Tetragonal K2GeI4 from first principles

This crystal was derived from Cs2GeI4 (I4/mmm) by replacing Cs by K.

Method
Structure relaxed by PBEsol in the program VASP. Also run on that structure: G0W0@HSE06 (VASP). Relaxed separately: the machine-learned potential PET-OMAD-S and r2SCAN (VASP).

Computing times, on virtual CPUs of a shared Intel Xeon server
Method | k-points | One run
PBEsol (VASP) | 5×5×5 | 2.5 min on 1 CPU
r2SCAN (VASP) | 5×5×5 | 2.2 min on 2 CPUs
HLE17 (VASP) | 5×5×5 | 5.3 min on 1 CPU
HSE06 (VASP) | 3×3×3 | 88 s on 16 CPUs
G0W0@HSE06 (VASP) | 2×2×2 | 14 min on 16 CPUs
evGW0@r2SCAN (VASP) | 2×2×2 | 8.3 min on 16 CPUs
PET-OMAD-S | n/a | under 1 s on 1 CPU
One run is the wall time to compute the 7-atom cell from scratch, at fixed geometry with those k-points, plus any analysis of its bands, orbitals and charges, which differs between methods.

A machine-learned potential finds that this structure, once disturbed, distorts and gains at least 22 meV per atom. The G0W0@HSE06 gap is rough, as its basis and k-mesh aren't fully converged. Spin-orbit coupling is left out of the properties listed below, though the crystal holds I. The formation energy's elemental references include the I2 molecule.

Structure
The crystal is tetragonal, I4/mmm (No. 139), with a = 5.738 Å, c = 17.681 Å. Its sites are Ge 2a (0, 0, 0); I 4c (0, 1/2, 0), 4e (0, 0, 0.1676); K 4e (0, 0, 0.3624). Ge has 6 I at 2.87 to 2.96 Å.

Properties
Property | Method and value
Band gap (eV) | PBEsol gives 0.79, G0W0@HSE06 gives 1.63, r2SCAN gives 1.01
Formation energy (eV/atom) | PBEsol gives −1.118, PET-OMAD-S gives −1.076, r2SCAN gives −1.195
Volume per atom (Å³) | PBEsol gives 41.58, PET-OMAD-S gives 41.75, r2SCAN gives 43.18
Bulk modulus (GPa) | PBEsol gives 15, r2SCAN gives 15
Harmonic-mean electron mass (m_e) | r2SCAN gives 0.137
Harmonic-mean hole mass (m_e) | r2SCAN gives 0.11
Shear modulus (GPa) | PBEsol gives 7, r2SCAN gives 7

In PBEsol the gap is direct; the valence edge is mainly I p and Ge s; the conduction edge is mainly Ge p. The self-consistent evGW0@r2SCAN in the program VASP gives a band gap of 1.52 eV.

Stability
At 0 K, PBEsol finds a vibration that is very soft or unstable.